Relaxed structures from a DFT study of Se on N's site in AlN (P63mc)

They can include metastable forms and reference structures, such as a clean host or a free molecule. Learned potentials proposed many of the starting structures, and made any amorphous part.

A periodic cell (Al32N31Se, charge +1), relaxed in r2SCAN:
64
Lattice="7.7677 2.6908 -4.9791 -1.5535 8.0724 -4.9791 7.7677 2.6908 4.9791" pbc="T T T"
N 4.627 9.826 -8.048
N 7.814 9.81 -8.048
Al 6.215 8.983 -7.456
N 7.763 6.334 -5.651
N 3.115 8.959 -5.562
N 6.219 8.978 -5.565
N 9.333 8.965 -5.563
N 10.886 11.655 -5.563
Al 7.769 4.486 -5.482
N 4.669 6.276 -5.543
Al 0.017 7.181 -4.976
Al 3.116 7.173 -4.96
Al 6.219 7.183 -4.98
Al 9.308 7.174 -4.972
Al 4.663 9.834 -4.954
Al 10.879 9.866 -4.976
Al 12.424 12.572 -4.973
Al 7.776 9.827 -4.949
N 1.559 4.477 -3.083
N 4.589 4.479 -3.069
Se 7.774 4.482 -3.15
N 10.947 4.475 -3.069
N 3.116 7.171 -3.064
N 6.185 7.243 -3.068
N 9.341 7.227 -3.068
N 12.39 7.199 -3.071
N 7.779 9.839 -3.07
N 4.671 9.868 -3.083
N 10.883 9.864 -3.081
N 13.943 9.89 -3.071
Al 3.057 3.574 -2.466
Al 1.595 6.233 -2.477
Al 4.668 6.277 -2.481
Al 10.865 6.274 -2.477
Al 3.168 8.958 -2.477
Al 6.201 9.023 -2.466
Al 9.358 9.003 -2.475
Al 12.42 8.976 -2.465
Al 10.866 11.615 -2.475
Al 5.925 3.43 -2.344
Al 9.618 3.418 -2.34
Al 7.76 6.609 -2.343
N 1.604 0.87 -0.672
N 13.933 6.258 -0.671
N 3.092 3.577 -0.568
N 4.662 6.279 -0.588
N 10.871 6.273 -0.586
N 6.218 8.99 -0.568
N 9.336 8.971 -0.582
N 6.176 3.575 -0.503
N 9.355 3.57 -0.499
N 7.76 6.319 -0.503
Al 3.113 1.779 0.002
Al 4.618 4.507 0.035
Al 7.765 4.489 0.008
Al 10.916 4.5 0.03
Al 6.175 7.204 0.035
Al 9.352 7.192 0.024
Al 12.425 7.171 0
N 10.905 4.49 1.909
N 7.763 4.489 1.954
Al 6.152 3.576 2.421
Al 9.371 3.561 2.42
Al 7.748 6.342 2.42

A periodic cell (Al32N31Se, charge -1), relaxed in r2SCAN:
64
Lattice="7.7677 2.6908 -4.9791 -1.5535 8.0724 -4.9791 7.7677 2.6908 4.9791" pbc="T T T"
N 4.593 9.832 -8.023
N 7.795 9.83 -8.043
Al 6.193 8.981 -7.48
N 7.768 6.328 -5.687
N 4.657 6.264 -5.588
N 3.138 8.963 -5.551
N 6.225 8.975 -5.595
N 9.328 8.957 -5.599
N 10.869 11.65 -5.544
Al 7.766 4.494 -5.42
Al 0.012 7.163 -4.975
Al 6.209 7.166 -5.014
Al 9.33 7.157 -5.012
Al 7.781 9.855 -4.998
Al 3.152 7.185 -4.935
Al 4.695 9.817 -4.914
Al 10.849 9.848 -4.945
Al 12.388 12.584 -4.941
N 6.096 7.168 -3.168
N 9.446 7.15 -3.176
N 7.78 9.991 -3.177
N 1.555 4.482 -3.091
N 4.592 4.466 -3.076
N 10.991 4.451 -3.076
Se 7.758 4.604 -3.092
N 12.44 7.168 -3.077
N 10.801 9.824 -3.053
N 13.916 9.884 -3.072
N 3.121 7.171 -3.042
N 4.752 9.821 -3.037
Al 3.061 3.58 -2.493
Al 1.586 6.247 -2.503
Al 4.66 6.264 -2.485
Al 10.894 6.26 -2.504
Al 3.216 8.944 -2.456
Al 12.374 8.96 -2.49
Al 10.839 11.588 -2.467
Al 9.584 3.461 -2.401
Al 6.411 8.912 -2.401
Al 9.149 8.899 -2.411
Al 5.954 3.444 -2.345
Al 7.768 6.876 -2.277
N 1.604 0.879 -0.653
N 3.124 3.561 -0.614
N 9.354 3.589 -0.567
N 4.655 6.273 -0.577
N 10.862 6.276 -0.6
N 13.929 6.266 -0.646
N 6.187 3.551 -0.499
N 6.161 9.034 -0.468
N 9.386 9.022 -0.485
N 7.748 6.258 -0.427
Al 3.136 1.777 0.001
Al 4.635 4.491 0.034
Al 7.77 4.463 0.025
Al 10.892 4.498 0.016
Al 6.189 7.215 0.025
Al 9.318 7.211 0
Al 12.413 7.182 -0.008
N 10.9 4.503 1.898
N 7.759 4.485 1.973
Al 6.19 3.534 2.447
Al 9.364 3.602 2.433
Al 7.734 6.332 2.389

A periodic cell (Al32N31Se, atomic moments summing to 0.4 μB), relaxed in r2SCAN:
64
Lattice="7.7677 2.6908 -4.9791 -1.5535 8.0724 -4.9791 7.7677 2.6908 4.9791" pbc="T T T"
N 4.613 9.831 -8.037
N 7.802 9.825 -8.047
Al 6.205 8.979 -7.467
N 7.766 6.331 -5.669
N 4.657 6.266 -5.57
N 3.127 8.959 -5.557
N 6.221 8.975 -5.582
N 9.329 8.963 -5.581
N 10.878 11.649 -5.554
Al 7.768 4.492 -5.43
Al 0.013 7.172 -4.976
Al 6.209 7.172 -5.002
Al 9.322 7.166 -4.996
Al 7.777 9.842 -4.975
Al 10.864 9.855 -4.958
Al 12.409 12.575 -4.959
Al 3.131 7.176 -4.95
Al 4.68 9.824 -4.933
N 1.558 4.48 -3.083
N 4.593 4.468 -3.073
N 10.97 4.46 -3.072
Se 7.762 4.577 -3.101
N 3.113 7.168 -3.055
N 6.126 7.201 -3.13
N 9.408 7.19 -3.131
N 12.422 7.178 -3.075
N 4.718 9.84 -3.057
N 10.837 9.842 -3.063
N 7.779 9.917 -3.125
N 13.929 9.884 -3.07
Al 3.061 3.575 -2.48
Al 1.585 6.242 -2.487
Al 4.658 6.267 -2.484
Al 10.884 6.265 -2.492
Al 3.193 8.949 -2.467
Al 12.395 8.963 -2.48
Al 10.853 11.602 -2.472
Al 5.958 3.445 -2.354
Al 9.587 3.449 -2.378
Al 9.259 8.948 -2.448
Al 6.302 8.958 -2.438
Al 7.765 6.8 -2.297
N 1.6 0.875 -0.658
N 13.935 6.261 -0.655
N 3.11 3.567 -0.593
N 4.658 6.275 -0.583
N 10.867 6.273 -0.593
N 6.182 3.56 -0.507
N 9.355 3.579 -0.537
N 7.756 6.289 -0.46
N 6.19 9.008 -0.522
N 9.357 8.992 -0.538
Al 3.124 1.777 0.002
Al 4.629 4.495 0.033
Al 7.766 4.476 0.015
Al 10.903 4.497 0.022
Al 6.182 7.205 0.034
Al 9.337 7.197 0.02
Al 12.42 7.174 -0.005
N 10.901 4.494 1.902
N 7.763 4.486 1.962
Al 6.178 3.552 2.438
Al 9.365 3.582 2.431
Al 7.741 6.334 2.408

A periodic cell (Al78N77Se, charge +1), relaxed in r2SCAN:
156
Lattice="10.8748 2.6908 4.9791 6.2141 5.3816 -9.9581 -1.5535 8.0724 9.9581" pbc="T T T"
Al 8.066 6.112 -7.33
N 10.88 6.277 -5.556
N 4.619 6.261 -5.502
N 7.804 6.26 -5.498
Al 6.211 7.18 -4.984
Al 12.43 7.177 -4.969
Al 4.656 4.46 -4.932
Al 9.349 7.188 -4.928
N 15.493 7.12 -3.075
N 6.205 7.183 -3.086
N 12.414 7.173 -3.062
N 7.764 9.868 -3.054
N 10.839 9.877 -3.081
N 13.906 9.861 -3.079
N 4.66 4.482 -3.049
N 7.759 4.486 -3.042
N 9.32 7.183 -3.043
Al 3.105 3.589 -2.48
Al 6.208 3.582 -2.468
Al 13.946 6.229 -2.484
Al 4.659 6.282 -2.478
Al 7.752 6.288 -2.484
Al 10.863 6.275 -2.463
Al 6.207 8.972 -2.478
Al 9.309 8.977 -2.468
Al 12.356 8.974 -2.485
Al 15.238 8.803 -2.355
N 1.604 0.872 -0.675
N 3.096 3.584 -0.577
N 6.205 3.586 -0.578
N 4.658 6.28 -0.581
N 7.756 6.286 -0.59
N 10.871 6.275 -0.56
N 13.979 6.278 -0.59
N 6.21 8.974 -0.58
N 9.319 8.974 -0.58
N 12.417 8.977 -0.587
N 4.665 11.676 -0.576
N 7.774 11.66 -0.583
N 10.873 11.66 -0.584
N 13.982 11.662 -0.576
Al 3.119 1.788 -0.004
Al 4.654 4.487 0.009
Al 7.749 4.496 -0.008
Al 10.872 4.486 0.029
Al 3.113 7.187 0.005
Al 6.207 7.181 0.009
Al 9.304 7.184 -0.008
Al 12.432 7.184 -0.004
Al 4.662 9.875 0.012
Al 7.766 9.866 0.005
Al 10.865 9.872 0.013
Al 13.951 9.882 0.047
Al 6.228 12.558 -0.001
Al 9.325 12.559 0.005
Al 12.42 12.56 0.008
Se 0 1.797 1.828
N 3.183 1.788 1.907
N 4.654 4.49 1.908
N 7.744 4.497 1.883
N 1.581 4.556 1.903
N 3.13 7.203 1.9
N 6.214 7.178 1.908
N 9.305 7.185 1.882
N 12.449 7.196 1.885
N 7.775 9.844 1.902
N 4.669 9.878 1.909
N 10.875 9.864 1.91
N 13.978 9.879 1.93
N 6.258 12.504 1.908
N 9.331 12.554 1.91
N 12.428 12.553 1.908
N 15.525 12.564 1.93
N 10.878 4.484 1.969
Al 9.262 3.558 2.419
Al 10.877 6.344 2.419
Al 3.11 3.594 2.502
Al 6.205 3.592 2.491
Al 1.588 6.343 2.493
Al 4.664 6.284 2.496
Al 7.764 6.282 2.487
Al 3.119 8.984 2.492
Al 6.215 8.968 2.498
Al 9.323 8.966 2.494
Al 12.43 8.981 2.505
Al 7.804 11.609 2.5
Al 4.664 11.66 2.507
Al 10.882 11.654 2.502
Al 13.977 11.668 2.516
Al 9.39 14.347 2.501
Al 12.438 14.342 2.498
N 9.271 3.56 4.304
N 10.876 6.337 4.303
N 3.098 3.585 4.402
N 6.202 3.586 4.392
N 1.561 6.286 4.39
N 4.661 6.283 4.395
N 7.772 6.276 4.394
N 3.113 8.975 4.388
N 6.217 8.97 4.398
N 9.319 8.978 4.395
N 12.43 8.983 4.4
N 4.662 11.669 4.408
N 7.771 11.661 4.399
N 10.873 11.661 4.399
N 13.982 11.673 4.407
N 12.424 14.345 4.399
N -0.004 3.635 4.453
Al 10.875 4.486 4.473
Al 1.574 4.506 5.023
Al 4.655 4.493 4.98
Al 7.757 4.481 4.968
Al 3.114 7.186 4.986
Al 6.215 7.176 4.985
Al 9.321 7.185 4.968
Al 12.426 7.19 4.973
Al 1.565 9.867 4.974
Al 4.665 9.864 4.986
Al 7.764 9.868 4.988
Al 10.873 9.872 4.987
Al 6.22 12.532 5.032
Al 9.324 12.555 4.996
Al 12.423 12.553 4.992
Al 13.974 15.245 4.974
N 0.006 7.151 6.862
N 3.104 7.181 6.883
N 6.212 7.176 6.884
N 9.287 7.24 6.878
N 1.576 9.878 6.863
N 4.663 9.871 6.883
N 7.746 9.893 6.887
N 10.869 9.874 6.893
N 12.414 12.532 6.89
N 9.312 12.561 6.899
Al 0.06 8.935 7.4
Al 1.561 6.277 7.48
Al 4.655 6.286 7.474
Al 7.758 6.283 7.481
Al 3.118 8.972 7.471
Al 6.207 8.97 7.471
Al 9.287 9.025 7.47
Al 7.758 11.672 7.494
Al 10.861 11.662 7.487
Al 10.872 6.625 7.601
N 3.117 8.97 9.371
N 6.213 8.967 9.367
N 9.317 8.973 9.365
N 7.766 11.665 9.398
N 10.868 11.665 9.393
Al 9.295 7.195 10.005
Al 4.667 9.867 9.964
Al 7.761 9.859 9.954
Al 10.875 9.858 9.952
N 7.771 9.844 11.844
N 4.693 9.872 11.861
Al 9.324 8.974 12.459

A periodic cell (Al78N77Se, charge -1), relaxed in r2SCAN:
156
Lattice="10.8748 2.6908 4.9791 6.2141 5.3816 -9.9581 -1.5535 8.0724 9.9581" pbc="T T T"
Al 8.034 6.134 -7.336
N 7.814 6.247 -5.488
N 4.624 6.252 -5.501
N 10.883 6.285 -5.55
N 6.215 8.966 -5.418
Al 6.217 7.164 -4.956
Al 12.433 7.181 -4.96
Al 4.667 4.462 -4.934
Al 9.344 7.197 -4.931
N 4.673 4.48 -3.053
N 15.514 7.145 -3.069
N 12.417 7.18 -3.055
N 10.845 9.881 -3.071
N 13.904 9.85 -3.073
N 7.782 4.473 -3.037
N 6.21 7.155 -3.05
N 9.319 7.193 -3.041
N 7.77 9.876 -3.035
Al 3.117 3.584 -2.492
Al 6.225 3.584 -2.462
Al 4.654 6.277 -2.461
Al 7.765 6.276 -2.474
Al 10.863 6.291 -2.462
Al 13.966 6.259 -2.478
Al 6.208 8.968 -2.493
Al 9.307 8.986 -2.468
Al 12.367 8.976 -2.48
Al 15.286 8.841 -2.368
N 1.599 0.884 -0.648
N 3.122 3.574 -0.612
N 6.209 3.591 -0.571
N 4.641 6.28 -0.564
N 7.755 6.291 -0.581
N 10.877 6.284 -0.561
N 13.988 6.28 -0.583
N 6.208 8.974 -0.585
N 9.324 8.979 -0.578
N 12.425 8.98 -0.584
N 4.664 11.676 -0.566
N 7.777 11.664 -0.582
N 10.885 11.663 -0.571
N 13.991 11.666 -0.58
Al 3.121 1.798 0.008
Al 1.572 4.491 -0.015
Al 4.651 4.486 0.021
Al 7.754 4.501 -0.002
Al 10.881 4.483 0.02
Al 6.194 7.184 0.01
Al 9.308 7.186 -0.008
Al 12.441 7.187 -0.006
Al 4.659 9.87 0.015
Al 7.762 9.868 -0.004
Al 10.873 9.874 0.011
Al 13.968 9.89 0.04
Al 6.229 12.562 0.002
Al 9.328 12.562 0.001
Al 3.077 7.168 0.057
N 1.688 4.491 1.821
N 3.196 1.77 1.915
Se 0.013 1.943 1.913
N 4.686 4.484 1.918
N 7.756 4.497 1.886
N 10.884 4.488 1.947
N 3.061 7.172 1.946
N 6.192 7.183 1.905
N 9.304 7.184 1.874
N 12.454 7.191 1.877
N 7.772 9.848 1.893
N 4.663 9.87 1.917
N 10.88 9.867 1.899
N 13.982 9.877 1.923
N 6.258 12.508 1.913
N 9.331 12.551 1.903
N 12.441 12.562 1.905
N 15.519 12.564 1.952
Al 9.282 3.581 2.448
Al 10.878 6.334 2.422
Al 3.127 3.587 2.493
Al 6.221 3.594 2.502
Al 4.623 6.284 2.504
Al 7.749 6.286 2.475
Al 3.102 8.956 2.503
Al 6.216 8.969 2.506
Al 9.324 8.968 2.485
Al 12.433 8.978 2.497
Al 7.806 11.61 2.508
Al 4.668 11.659 2.507
Al 10.889 11.666 2.478
Al 13.98 11.662 2.528
Al 9.389 14.34 2.508
Al 12.441 14.347 2.513
Al 1.381 6.252 2.569
N 9.287 3.581 4.334
N 10.881 6.338 4.288
N 3.103 3.593 4.406
N 6.209 3.587 4.402
N 4.68 6.289 4.406
N 7.761 6.269 4.358
N 3.137 8.993 4.404
N 6.241 8.977 4.409
N 9.335 8.978 4.363
N 12.424 8.981 4.372
N 7.788 11.648 4.41
N 4.676 11.671 4.409
N 10.879 11.701 4.353
N 13.976 11.661 4.423
N 12.43 14.356 4.411
N 1.62 6.332 4.506
Al 10.882 4.509 4.573
Al 1.557 4.523 5.024
Al 4.654 4.499 4.983
Al 7.76 4.494 4.979
Al 3.15 7.207 5.017
Al 6.233 7.177 4.992
Al 9.312 7.18 4.957
Al 7.811 9.85 5.035
Al 1.572 9.861 4.974
Al 4.688 9.872 4.995
Al 10.878 9.906 4.952
Al 6.24 12.525 5.037
Al 9.334 12.56 5
Al 12.425 12.559 4.998
Al 13.982 15.259 4.982
N 9.202 7.182 6.796
N 10.875 10.044 6.784
N 0.004 7.17 6.893
N 3.129 7.2 6.921
N 6.2 7.179 6.892
N 1.584 9.871 6.864
N 4.69 9.874 6.893
N 7.825 9.862 6.927
N 9.308 12.598 6.9
N 12.437 12.578 6.895
Al 0.052 8.952 7.422
Al 1.567 6.293 7.47
Al 4.664 6.294 7.489
Al 7.758 6.284 7.466
Al 9.507 8.938 7.546
Al 3.137 8.984 7.486
Al 6.262 8.974 7.48
Al 7.793 11.643 7.5
Al 10.871 11.715 7.473
Al 10.882 6.904 7.685
N 3.119 8.976 9.382
N 6.207 8.977 9.381
N 7.764 11.684 9.404
N 10.878 11.668 9.387
N 9.27 9.016 9.479
Al 6.228 7.186 9.964
Al 9.319 7.21 10.009
Al 10.88 9.843 9.966
Al 4.666 9.871 9.972
Al 7.74 9.886 9.987
N 4.694 9.87 11.872
N 7.755 9.87 11.884
Al 9.32 8.981 12.456

A periodic cell (Al32N31Se, charge +1), relaxed in HSE06:
64
Lattice="7.7677 2.6908 -4.9791 -1.5535 8.0724 -4.9791 7.7677 2.6908 4.9791" pbc="T T T"
N 4.627 9.826 -8.048
N 7.814 9.81 -8.048
Al 6.215 8.983 -7.456
N 7.763 6.334 -5.651
N 3.115 8.959 -5.562
N 6.219 8.978 -5.565
N 9.333 8.965 -5.563
N 10.886 11.655 -5.563
Al 7.769 4.486 -5.482
N 4.669 6.276 -5.543
Al 0.017 7.181 -4.976
Al 3.116 7.173 -4.96
Al 6.219 7.183 -4.98
Al 9.308 7.174 -4.972
Al 4.663 9.834 -4.954
Al 10.879 9.866 -4.976
Al 12.424 12.572 -4.973
Al 7.776 9.827 -4.949
N 1.559 4.477 -3.083
N 4.589 4.479 -3.069
Se 7.774 4.482 -3.15
N 10.947 4.475 -3.069
N 3.116 7.171 -3.064
N 6.185 7.243 -3.068
N 9.341 7.227 -3.068
N 12.39 7.199 -3.071
N 7.779 9.839 -3.07
N 4.671 9.868 -3.083
N 10.883 9.864 -3.081
N 13.943 9.89 -3.071
Al 3.057 3.574 -2.466
Al 1.595 6.233 -2.477
Al 4.668 6.277 -2.481
Al 10.865 6.274 -2.477
Al 3.168 8.958 -2.477
Al 6.201 9.023 -2.466
Al 9.358 9.003 -2.475
Al 12.42 8.976 -2.465
Al 10.866 11.615 -2.475
Al 5.925 3.43 -2.344
Al 9.618 3.418 -2.34
Al 7.76 6.609 -2.343
N 1.604 0.87 -0.672
N 13.933 6.258 -0.671
N 3.092 3.577 -0.568
N 4.662 6.279 -0.588
N 10.871 6.273 -0.586
N 6.218 8.99 -0.568
N 9.336 8.971 -0.582
N 6.176 3.575 -0.503
N 9.355 3.57 -0.499
N 7.76 6.319 -0.503
Al 3.113 1.779 0.002
Al 4.618 4.507 0.035
Al 7.765 4.489 0.008
Al 10.916 4.5 0.03
Al 6.175 7.204 0.035
Al 9.352 7.192 0.024
Al 12.425 7.171 0
N 10.905 4.49 1.909
N 7.763 4.489 1.954
Al 6.152 3.576 2.421
Al 9.371 3.561 2.42
Al 7.748 6.342 2.42

A periodic cell (Al32N31Se, net moment 1 μB), relaxed in HSE06:
64
Lattice="7.7677 2.6908 -4.9791 -1.5535 8.0724 -4.9791 7.7677 2.6908 4.9791" pbc="T T T"
N 4.612 9.83 -8.038
N 7.803 9.823 -8.046
Al 6.204 8.983 -7.465
N 7.766 6.328 -5.669
N 4.659 6.266 -5.569
N 3.125 8.958 -5.556
N 6.222 8.974 -5.58
N 9.33 8.96 -5.581
N 10.879 11.65 -5.554
Al 7.768 4.49 -5.434
Al 0.013 7.17 -4.975
Al 3.13 7.175 -4.951
Al 6.21 7.171 -5
Al 9.322 7.164 -4.995
Al 7.778 9.842 -4.974
Al 10.864 9.855 -4.96
Al 12.409 12.576 -4.961
Al 4.679 9.824 -4.934
N 1.558 4.478 -3.081
N 4.591 4.469 -3.072
N 10.971 4.46 -3.073
Se 7.765 4.583 -3.104
N 3.115 7.167 -3.055
N 6.129 7.207 -3.127
N 9.404 7.194 -3.128
N 12.417 7.18 -3.075
N 4.712 9.845 -3.06
N 10.843 9.846 -3.066
N 7.78 9.914 -3.124
N 13.929 9.888 -3.067
Al 3.061 3.574 -2.478
Al 1.587 6.241 -2.487
Al 4.662 6.269 -2.484
Al 10.88 6.265 -2.491
Al 3.192 8.949 -2.469
Al 12.396 8.964 -2.479
Al 10.853 11.603 -2.472
Al 9.597 3.443 -2.374
Al 6.295 8.966 -2.439
Al 9.267 8.954 -2.449
Al 5.944 3.438 -2.349
Al 7.765 6.797 -2.295
N 1.6 0.873 -0.661
N 13.936 6.262 -0.657
N 3.109 3.566 -0.591
N 4.658 6.275 -0.582
N 10.868 6.273 -0.591
N 6.181 3.56 -0.505
N 9.357 3.577 -0.537
N 7.756 6.29 -0.46
N 6.19 9.006 -0.522
N 9.356 8.989 -0.539
Al 3.123 1.776 0.001
Al 4.628 4.495 0.033
Al 7.768 4.475 0.011
Al 10.904 4.496 0.022
Al 6.181 7.205 0.037
Al 9.338 7.195 0.022
Al 12.421 7.174 -0.005
N 10.901 4.494 1.903
N 7.763 4.486 1.956
Al 6.176 3.556 2.434
Al 9.364 3.58 2.427
Al 7.74 6.332 2.408

A periodic cell (Al32N31Se, charge -1), relaxed in HSE06:
64
Lattice="7.7677 2.6908 -4.9791 -1.5535 8.0724 -4.9791 7.7677 2.6908 4.9791" pbc="T T T"
N 4.591 9.83 -8.025
N 7.797 9.828 -8.045
Al 6.193 8.983 -7.48
N 7.769 6.326 -5.684
N 4.657 6.263 -5.587
N 3.137 8.962 -5.55
N 6.226 8.971 -5.596
N 9.328 8.956 -5.598
N 10.869 11.648 -5.544
Al 7.767 4.493 -5.421
Al 6.209 7.164 -5.012
Al 9.332 7.157 -5.008
Al 7.78 9.856 -5.001
Al 3.152 7.184 -4.936
Al 4.696 9.815 -4.915
Al 10.849 9.847 -4.944
Al 12.389 12.584 -4.944
N 6.095 7.17 -3.166
N 9.446 7.153 -3.171
N 7.78 9.997 -3.182
N 1.555 4.479 -3.087
N 4.59 4.467 -3.075
N 10.993 4.45 -3.077
Se 7.756 4.612 -3.092
N 12.437 7.168 -3.075
N 10.808 9.829 -3.055
N 13.914 9.886 -3.069
N 3.119 7.169 -3.041
N 4.746 9.826 -3.041
Al 3.062 3.579 -2.49
Al 1.585 6.245 -2.502
Al 4.661 6.266 -2.483
Al 10.892 6.258 -2.501
Al 3.218 8.944 -2.458
Al 12.372 8.959 -2.49
Al 10.838 11.587 -2.467
Al 9.592 3.456 -2.399
Al 6.411 8.92 -2.404
Al 9.15 8.906 -2.414
Al 5.945 3.439 -2.344
Al 7.767 6.875 -2.276
N 1.603 0.877 -0.655
N 3.124 3.561 -0.611
N 9.358 3.59 -0.568
N 4.654 6.273 -0.575
N 10.866 6.277 -0.596
N 13.93 6.267 -0.649
N 6.185 3.55 -0.5
N 6.16 9.029 -0.469
N 9.386 9.017 -0.486
N 7.75 6.26 -0.428
Al 3.134 1.776 0.001
Al 4.635 4.491 0.035
Al 7.77 4.463 0.02
Al 10.894 4.498 0.017
Al 6.187 7.212 0.029
Al 9.321 7.207 0.006
Al 12.416 7.182 -0.007
Al 7.78 9.85 0.002
N 10.901 4.505 1.898
N 7.759 4.49 1.966
Al 6.191 3.538 2.442
Al 9.363 3.606 2.429
Al 7.732 6.333 2.392

A periodic cell (Al32N31Se, charge +1), relaxed in DD-RSH-CAM:
64
Lattice="7.7677 2.6908 -4.9791 -1.5535 8.0724 -4.9791 7.7677 2.6908 4.9791" pbc="T T T"
N 4.624 9.825 -8.044
N 7.817 9.812 -8.046
Al 6.215 8.98 -7.455
N 7.764 6.331 -5.65
N 3.115 8.958 -5.56
N 6.218 8.978 -5.564
N 9.333 8.966 -5.563
N 10.885 11.655 -5.563
Al 7.767 4.487 -5.482
N 4.667 6.276 -5.546
Al 0.016 7.18 -4.978
Al 3.116 7.172 -4.958
Al 6.217 7.183 -4.981
Al 9.309 7.175 -4.973
Al 4.662 9.835 -4.954
Al 10.878 9.866 -4.973
Al 12.424 12.57 -4.973
Al 7.776 9.828 -4.949
N 1.558 4.478 -3.083
N 4.591 4.475 -3.066
Se 7.772 4.485 -3.141
N 10.947 4.472 -3.067
N 3.117 7.172 -3.063
N 6.189 7.243 -3.066
N 9.34 7.23 -3.066
N 12.394 7.196 -3.074
N 7.779 9.845 -3.072
N 4.671 9.868 -3.083
N 10.882 9.863 -3.077
N 13.949 9.888 -3.073
Al 3.055 3.575 -2.469
Al 1.595 6.234 -2.476
Al 4.666 6.276 -2.479
Al 10.868 6.275 -2.476
Al 3.168 8.959 -2.476
Al 6.202 9.022 -2.469
Al 9.355 9.004 -2.475
Al 12.423 8.975 -2.467
Al 10.863 11.615 -2.474
Al 5.926 3.428 -2.346
Al 9.617 3.419 -2.345
Al 7.763 6.611 -2.346
N 1.599 0.873 -0.672
N 13.936 6.258 -0.671
N 3.092 3.577 -0.571
N 4.662 6.279 -0.585
N 10.871 6.273 -0.585
N 6.217 8.99 -0.571
N 9.336 8.97 -0.582
N 6.176 3.575 -0.509
N 9.357 3.568 -0.507
N 7.761 6.321 -0.51
Al 3.112 1.78 0.002
Al 4.618 4.505 0.034
Al 7.765 4.488 0.009
Al 10.913 4.499 0.031
Al 6.177 7.205 0.035
Al 9.351 7.192 0.026
Al 12.425 7.171 -0.002
N 10.902 4.489 1.908
N 7.762 4.489 1.956
Al 6.152 3.574 2.425
Al 9.37 3.562 2.424
Al 7.75 6.341 2.425

A periodic cell (Al32N31Se, net moment 1 μB), relaxed in DD-RSH-CAM:
64
Lattice="7.7677 2.6908 -4.9791 -1.5535 8.0724 -4.9791 7.7677 2.6908 4.9791" pbc="T T T"
N 4.61 9.829 -8.037
N 7.806 9.822 -8.045
Al 6.204 8.982 -7.464
N 7.766 6.327 -5.67
N 4.659 6.266 -5.569
N 3.124 8.958 -5.556
N 6.222 8.974 -5.579
N 9.33 8.96 -5.58
N 10.879 11.65 -5.555
Al 7.768 4.49 -5.437
Al 0.013 7.17 -4.975
Al 3.129 7.174 -4.951
Al 6.21 7.171 -4.999
Al 9.322 7.164 -4.994
Al 7.778 9.842 -4.973
Al 10.864 9.856 -4.96
Al 12.409 12.575 -4.961
Al 4.678 9.824 -4.934
N 1.557 4.478 -3.081
N 4.589 4.468 -3.071
N 10.971 4.459 -3.072
Se 7.766 4.58 -3.104
N 3.115 7.167 -3.055
N 6.129 7.208 -3.126
N 9.404 7.196 -3.127
N 12.417 7.18 -3.075
N 4.71 9.846 -3.061
N 10.845 9.847 -3.066
N 7.78 9.914 -3.124
N 13.931 9.888 -3.068
Al 3.06 3.574 -2.478
Al 1.588 6.24 -2.486
Al 4.662 6.269 -2.484
Al 10.88 6.266 -2.491
Al 3.192 8.949 -2.469
Al 12.397 8.965 -2.479
Al 10.853 11.603 -2.472
Al 9.6 3.44 -2.372
Al 6.294 8.968 -2.44
Al 9.268 8.955 -2.45
Al 5.94 3.436 -2.348
Al 7.765 6.796 -2.296
N 1.6 0.873 -0.664
N 13.936 6.262 -0.66
N 3.109 3.566 -0.592
N 4.659 6.275 -0.581
N 10.869 6.273 -0.591
N 6.179 3.559 -0.506
N 9.359 3.576 -0.537
N 7.757 6.292 -0.461
N 6.189 9.007 -0.522
N 9.356 8.989 -0.539
Al 3.123 1.776 0.001
Al 4.628 4.495 0.034
Al 7.768 4.476 0.009
Al 10.904 4.496 0.023
Al 6.182 7.205 0.038
Al 9.338 7.195 0.024
Al 12.421 7.174 -0.005
N 10.9 4.494 1.903
N 7.762 4.487 1.955
Al 6.175 3.557 2.434
Al 9.364 3.58 2.426
Al 7.741 6.333 2.409

A periodic cell (Al32N31Se, charge -1), relaxed in DD-RSH-CAM:
64
Lattice="7.7677 2.6908 -4.9791 -1.5535 8.0724 -4.9791 7.7677 2.6908 4.9791" pbc="T T T"
N 4.591 9.83 -8.024
N 7.799 9.828 -8.043
Al 6.194 8.983 -7.477
N 7.769 6.325 -5.685
N 4.656 6.263 -5.587
N 3.135 8.961 -5.551
N 6.225 8.972 -5.594
N 9.328 8.956 -5.596
N 10.87 11.649 -5.546
Al 7.767 4.493 -5.425
Al 6.207 7.163 -5.01
Al 9.333 7.157 -5.007
Al 7.78 9.857 -4.998
Al 3.149 7.182 -4.936
Al 4.694 9.816 -4.916
Al 10.85 9.848 -4.944
Al 12.391 12.583 -4.945
N 6.095 7.171 -3.165
N 9.446 7.155 -3.17
N 7.78 9.996 -3.181
N 10.992 4.449 -3.076
N 1.556 4.479 -3.086
N 4.588 4.465 -3.075
Se 7.757 4.608 -3.092
N 12.436 7.169 -3.076
N 10.811 9.831 -3.056
N 13.917 9.887 -3.068
N 3.118 7.169 -3.041
N 4.742 9.829 -3.043
Al 3.062 3.578 -2.489
Al 1.586 6.244 -2.5
Al 4.66 6.266 -2.484
Al 10.892 6.259 -2.502
Al 3.217 8.944 -2.459
Al 12.374 8.96 -2.489
Al 10.839 11.588 -2.468
Al 9.596 3.453 -2.396
Al 6.408 8.921 -2.406
Al 9.152 8.908 -2.416
Al 5.941 3.437 -2.343
Al 7.767 6.875 -2.278
N 1.602 0.876 -0.659
N 13.931 6.267 -0.652
N 3.124 3.56 -0.611
N 9.36 3.589 -0.567
N 4.654 6.273 -0.576
N 10.866 6.277 -0.597
N 6.183 3.55 -0.501
N 6.161 9.029 -0.469
N 9.385 9.015 -0.487
N 7.751 6.264 -0.428
Al 3.133 1.775 0
Al 4.635 4.491 0.036
Al 7.77 4.465 0.018
Al 10.895 4.499 0.017
Al 6.187 7.212 0.032
Al 9.322 7.207 0.009
Al 12.416 7.181 -0.008
Al 7.78 9.85 0.003
N 10.9 4.505 1.898
N 7.758 4.491 1.965
Al 6.19 3.539 2.441
Al 9.363 3.605 2.427
Al 7.733 6.333 2.394
